Relaxed structures: Ga2TeSe

Sheets with different numbers of (0001) layers were taken from layered Ga2TeSe, stacked as in the bulk. Each sheet stands free in vacuum, and its atoms and in-plane lattice relaxed.

A sheet of Ga2TeSe (P63mc), 1 layer, relaxed in PBE+D3(BJ) (GPAW):
4
Lattice="3.9325 0 0 -1.9663 3.4057 0 0 0 17.9014" pbc="T T F"
Se 0 2.27 6.494
Ga 1.966 1.135 7.611
Ga 1.966 1.135 10.062
Te 0 2.27 11.412

A sheet of Ga2TeSe (P63mc), 2 layers, relaxed in PBE+D3(BJ) (GPAW):
8
Lattice="3.9324 0 0 -1.9662 3.4056 0 0 0 26.1057" pbc="T T F"
Se 0 2.27 6.51
Ga 1.966 1.135 7.625
Ga 1.966 1.135 10.076
Te 0 2.27 11.425
Se 1.966 1.135 14.685
Ga 0 2.27 15.8
Ga 0 2.27 18.251
Te 1.966 1.135 19.601

A sheet of Ga2TeSe (P63mc), 3 layers, relaxed in PBE+D3(BJ) (GPAW):
12
Lattice="3.9327 0 0 -1.9664 3.4059 0 0 0 34.31" pbc="T T F"
Se 0 2.271 6.532
Ga 1.966 1.135 7.647
Ga 1.966 1.135 10.098
Te 0 2.271 11.447
Se 1.966 1.135 14.702
Ga 0 2.271 15.816
Ga 0 2.271 18.266
Te 1.966 1.135 19.613
Se 0 2.271 22.867
Ga 1.966 1.135 23.982
Ga 1.966 1.135 26.433
Te 0 2.271 27.783
